Hexagonal Nb3Co3GeSi2 from first principles

This crystal was derived from Ti3Co3GeSi2 (P-6; itself made from TiCoSi by substitution) by replacing Ti by Nb.

Structure relaxed by LDA in the program GPAW. Relaxed separately: the machine-learned potential SevenNet-l3i5 and AM05 (VASP).

Computing times, on virtual CPUs of a shared server
Method | k-points | One run
LDA (GPAW) | 6×6×9 | 91 s on 4 CPUs
AM05 (VASP) | 6×6×9 | not given
SevenNet-l3i5 | n/a | under 1 s on 1 CPU
One run is the wall time to compute the 9-atom cell from scratch, at fixed geometry with those k-points, plus any analysis of its bands, orbitals and charges, which differs between methods.

The density of states is a broadened average over interpolated bands, and can be 20% or more from the value at the Fermi level itself. The properties listed below are for a state with no moment on Co.

data_Nb3Co3GeSi2
_symmetry_space_group_name_H-M 'P-6'
_symmetry_Int_Tables_number 174
_cell_length_a 6.13
_cell_length_b 6.13
_cell_length_c 3.606
_cell_angle_alpha 90
_cell_angle_beta 90
_cell_angle_gamma 120
loop_
_atom_site_label
_atom_site_fract_x
_atom_site_fract_y
_atom_site_fract_z
Si1 0.3333 0.6667 0
Si2 0.6667 0.3333 0.5
Nb1 0.0846 0.3383 0.5
Co1 0.6595 0.0874 0
Ge1 0 0 0

Property | LDA | SevenNet-l3i5 | AM05
Formation energy (eV/atom) | −0.650 | −0.586 | −0.641
Volume per atom (Å³) | 13.04 | 13.86 | 13.35
Bulk modulus (GPa) | n/a | 208 | n/a
Density of states at E_F (states/eV per atom) | 0.89 | n/a | 0.91

It has no band gap in LDA, and the states at the Fermi level are mainly Co d and Nb d.

At 0 K, SevenNet-l3i5 finds no imaginary vibration in a supercell of 72 atoms.